Relaxed structures: KNaNbOF5

Films of KNaNbOF5 with (100) faces were cut to different thicknesses. Each has the bulk's composition, and bare surfaces. The in-plane lattice was held at the bulk's, and all atoms relaxed.

KNaNbOF5 (P4/nmm), relaxed in r2SCAN (VASP):
{"group": "P4/nmm", "origin": 2, "cell": {"a": 5.9, "c": 8.492}, "sites": [["F", "2c", 0.25, 0.25, 0.0099], ["F", "8j", 0.0182, 0.0182, 0.2259], ["K", "2a", 0.25, 0.75, 0], ["Na", "2c", 0.25, 0.25, 0.7353], ["Nb", "2c", 0.25, 0.25, 0.2653], ["O", "2c", 0.25, 0.25, 0.4685]]}

KNaNbOF5 (P4/nmm), relaxed in PBEsol (Quantum ESPRESSO):
{"group": "P4/nmm", "origin": 2, "cell": {"a": 5.941, "c": 8.532}, "sites": [["F", "2c", 0.25, 0.25, 0.0086], ["F", "8j", 0.0202, 0.0202, 0.2234], ["K", "2a", 0.25, 0.75, 0], ["Na", "2c", 0.25, 0.25, 0.7297], ["Nb", "2c", 0.25, 0.25, 0.2605], ["O", "2c", 0.25, 0.25, 0.4631]]}

The (100) surface of KNaNbOF5 (P4/nmm), 6.0 Å film, relaxed in r2SCAN (VASP):
18
Lattice="5.9 0 0 0 8.4904 0 0 0 18.7093" pbc="T T F"
F 1.436 1.728 6.521
F 4.464 1.728 6.521
O 0 3.881 7.635
Nb 0 2.141 7.705
K 2.95 0.054 7.992
F 0 8.435 7.961
Na 0 6.099 8.121
F 1.308 1.93 9.213
F 4.592 1.93 9.213
F 1.642 6.561 9.497
F 4.258 6.561 9.497
Na 2.95 2.392 10.589
F 2.95 0.055 10.748
K 0 8.437 10.718
Nb 2.95 6.349 11.004
O 2.95 4.609 11.075
F 1.514 6.763 12.189
F 4.386 6.763 12.189

The (100) surface of KNaNbOF5 (P4/nmm), 6.0 Å film, relaxed in PBEsol (Quantum ESPRESSO):
18
Lattice="5.9405 0 0 0 8.5326 0 0 0 18.7093" pbc="T T F"
F 1.433 1.708 6.533
F 4.507 1.708 6.533
O 0 3.856 7.638
Nb 0 2.114 7.714
K 2.97 0.076 8.015
F 0 8.474 7.981
Na 0 6.069 8.141
F 1.305 1.927 9.219
F 4.636 1.927 9.219
F 1.665 6.606 9.49
F 4.275 6.606 9.49
Na 2.97 2.464 10.568
F 2.97 0.058 10.728
K 0 8.457 10.694
Nb 2.97 6.419 10.996
O 2.97 4.676 11.071
F 1.537 6.825 12.176
F 4.403 6.825 12.176

The (100) surface of KNaNbOF5 (P4/nmm), 8.9 Å film, relaxed in r2SCAN (VASP):
27
Lattice="5.9 0 0 0 8.4904 0 0 0 21.686" pbc="T T F"
F 1.415 1.821 6.554
F 4.485 1.821 6.554
O 0 3.952 7.728
Nb 0 2.21 7.78
K 2.95 0.183 7.976
Na 0 6.2 8
F 0 8.482 7.953
F 1.333 1.935 9.242
F 4.567 1.935 9.242
F 1.597 6.563 9.458
F 4.303 6.563 9.458
K 0 0.121 10.843
Na 2.95 2.258 10.843
O 2.95 4.522 10.843
Nb 2.95 6.243 10.843
F 2.95 8.404 10.843
F 1.597 6.563 12.228
F 4.303 6.563 12.228
F 1.333 1.935 12.444
F 4.567 1.935 12.444
K 2.95 0.183 13.71
Na 0 6.2 13.686
F 0 8.482 13.732
Nb 0 2.21 13.906
O 0 3.952 13.957
F 1.415 1.821 15.132
F 4.485 1.821 15.132

The (100) surface of KNaNbOF5 (P4/nmm), 8.9 Å film, relaxed in PBEsol (Quantum ESPRESSO):
27
Lattice="5.9405 0 0 0 8.5326 0 0 0 21.686" pbc="T T F"
F 1.413 1.797 6.547
F 4.528 1.797 6.547
O 0 3.93 7.703
Nb 0 2.186 7.766
K 2.97 0.221 7.99
Na 0 6.179 8.024
F 0 8.523 7.969
F 1.331 1.943 9.229
F 4.609 1.943 9.229
F 1.621 6.623 9.462
F 4.32 6.623 9.462
K 0 0.158 10.843
Na 2.97 2.329 10.843
O 2.97 4.596 10.843
Nb 2.97 6.321 10.843
F 2.97 8.466 10.843
F 1.621 6.623 12.224
F 4.32 6.623 12.224
F 1.331 1.943 12.457
F 4.609 1.943 12.457
K 2.97 0.221 13.696
Na 0 6.179 13.662
F 0 8.523 13.717
Nb 0 2.186 13.92
O 0 3.93 13.983
F 1.413 1.797 15.139
F 4.528 1.797 15.139

The (100) surface of KNaNbOF5 (P4/nmm), 11.9 Å film, relaxed in r2SCAN (VASP):
36
Lattice="5.9 0 0 0 8.4904 0 0 0 24.6626" pbc="T T F"
F 1.418 1.672 6.541
F 4.482 1.672 6.541
O 0 3.828 7.676
Nb 0 2.088 7.752
K 2.95 0.046 7.996
F 0 8.365 7.986
Na 0 6.062 8.057
F 1.329 1.85 9.227
F 4.571 1.85 9.227
F 1.61 6.449 9.499
F 4.29 6.449 9.499
Na 2.95 2.206 10.778
F 2.95 8.356 10.805
K 0 8.488 10.802
Nb 2.95 6.194 10.923
O 2.95 4.471 10.985
F 1.566 6.59 12.247
F 4.334 6.59 12.247
F 1.384 1.9 12.416
F 4.516 1.9 12.416
Nb 0 2.296 13.74
O 0 4.019 13.678
K 2.95 0.002 13.86
F 0 0.135 13.858
Na 0 6.284 13.885
F 1.34 2.041 15.163
F 4.56 2.041 15.163
F 1.621 6.641 15.436
F 4.279 6.641 15.436
Na 2.95 2.429 16.606
F 2.95 0.126 16.677
K 0 8.444 16.667
Nb 2.95 6.402 16.911
O 2.95 4.662 16.986
F 1.532 6.818 18.122
F 4.368 6.818 18.122

The (100) surface of KNaNbOF5 (P4/nmm), 11.9 Å film, relaxed in PBEsol (Quantum ESPRESSO):
36
Lattice="5.9405 0 0 0 8.5326 0 0 0 24.6626" pbc="T T F"
F 1.414 1.655 6.53
F 4.526 1.655 6.53
O 0 3.813 7.65
Nb 0 2.07 7.736
K 2.97 0.086 7.998
F 0 8.409 7.993
Na 0 6.047 8.054
F 1.327 1.86 9.209
F 4.614 1.86 9.209
F 1.632 6.493 9.485
F 4.309 6.493 9.485
K 0 0.01 10.769
Na 2.97 2.273 10.778
F 2.97 8.41 10.759
Nb 2.97 6.27 10.904
O 2.97 4.544 10.982
F 1.59 6.661 12.225
F 4.35 6.661 12.225
F 1.38 1.871 12.438
F 4.56 1.871 12.438
O 0 3.989 13.68
Nb 0 2.263 13.758
F 0 0.122 13.903
Na 0 6.26 13.885
K 2.97 8.523 13.894
F 1.339 2.04 15.178
F 4.602 2.04 15.178
F 1.643 6.673 15.454
F 4.297 6.673 15.454
Na 2.97 2.485 16.609
F 2.97 0.123 16.67
K 0 8.447 16.665
Nb 2.97 6.462 16.926
O 2.97 4.72 17.013
F 1.556 6.878 18.133
F 4.385 6.878 18.133
